Relaxed structures: Sc4O3Se2S

In Sc4O3Se2S, one Se atom in 8 was replaced by Cl or As. All runs used one cell of 40 atoms, in which the atoms and the lattice relaxed.

As substituting for Se in Sc4O3Se2S (C2), 1 in 8, relaxed in PBE:
40
Lattice="-5.7612 3.4869 -5.5407 -0.0882 6.9792 5.6424 8.6712 5.1693 -0.0683" pbc="T T T"
Sc 0.028 6.971 -4.907
Sc 2.94 8.765 -4.134
S -0.898 8.361 -2.915
S -3.684 3.277 -2.773
Se -0.885 5.315 -2.742
Se 1.849 6.996 -2.673
Se -3.954 7.069 -2.749
Se 1.933 10.576 -2.688
Sc 2.694 4.876 -1.526
Sc -0.336 10.106 -1.494
Sc -3.068 5.146 -1.388
Sc 5.766 6.95 -0.732
Sc -0.034 6.905 -0.638
Sc 2.818 12.209 -0.647
O 3.717 3.63 -0.073
O 0.746 8.889 -0.051
O 1.102 5.17 -0.017
O 6.943 5.197 -0.029
O 3.826 6.887 0.017
O 6.607 8.863 -0.01
O 4.011 10.437 -0.008
O 0.855 1.594 0.086
O -2.051 6.799 0.079
O -1.814 10.414 0.082
O 0.887 12.141 0.142
O 3.697 14.1 0.052
Sc 2.836 8.704 0.58
Sc -0.034 3.478 0.776
Sc -2.948 8.688 0.81
Sc 2.895 5.423 1.27
Sc -0.003 10.589 1.324
Sc 5.806 10.468 1.363
S 1.966 10.122 2.678
As 2.049 7.19 2.842
Se -1.055 8.718 2.809
Se 4.804 12.288 2.838
S -0.889 5.077 2.859
Se 4.648 8.736 2.904
Sc -0.126 6.891 4.3
Sc 2.792 8.691 5.049
